Relaxed structures: Sc4InN5

One point defect at a time was put into Sc4InN5: N vacancy (site 2 of 3); N vacancy (site 3 of 3). The perfect cell has 30 atoms. Its lattice was held, and the atoms relaxed.

A neutral N vacancy (site 2 of 3) in Sc4InN5 (R-3m), 30-atom cell, relaxed in PBEsol (Quantum ESPRESSO):
29
Lattice="4.7892 -2.7651 0 4.7892 2.7651 0 -1.5964 0.9217 12.928" pbc="T T T"
In 0 0 0.039
In 3.193 0 0.039
In 6.386 0 0.011
N 3.192 -1.844 1.347
N 1.596 0.922 1.347
N 4.79 0.921 1.35
Sc 4.79 -0.919 2.633
Sc 3.193 1.843 2.633
Sc 6.384 1.841 2.633
N 0 0.002 3.886
N 3.191 -0.001 3.886
N 6.387 -0.001 3.886
Sc 3.193 -1.843 5.157
Sc 1.596 0.921 5.157
Sc 4.789 0.922 5.195
N 1.596 -0.922 6.484
N 4.789 -0.921 6.484
N 3.193 1.843 6.484
Sc 3.12 -0.042 7.69
Sc 6.458 -0.042 7.69
Sc 0 0.084 7.69
N 3.193 -1.843 9.048
N 1.596 0.922 9.048
Sc 4.789 -1.015 10.361
Sc 1.677 -0.875 10.361
Sc 3.112 1.89 10.362
N 3.206 0.008 11.532
N 6.373 0.008 11.532
N 4.789 2.75 11.532

A neutral N vacancy (site 3 of 3) in Sc4InN5 (R-3m), 30-atom cell, relaxed in PBEsol (Quantum ESPRESSO):
{"group": "C2/m", "cell": {"a": 5.53, "b": 9.578, "c": 13.059, "beta": 98.11}, "sites": [["In", "2a", 0, 0, 0], ["In", "4g", 0, 0.3338, 0], ["N", "4h", 0, 0.1667, 0.5], ["N", "4i", 0.1013, 0, 0.3023], ["N", "4i", 0.2018, 0.5, 0.106], ["N", "8j", 0.1005, 0.3336, 0.3023], ["N", "8j", 0.2021, 0.1666, 0.1059], ["Sc", "4i", 0.0988, 0.5, 0.7962], ["Sc", "4i", 0.1854, 0, 0.6025], ["Sc", "8j", 0.0999, 0.1667, 0.8001], ["Sc", "8j", 0.2085, 0.3256, 0.6025]]}
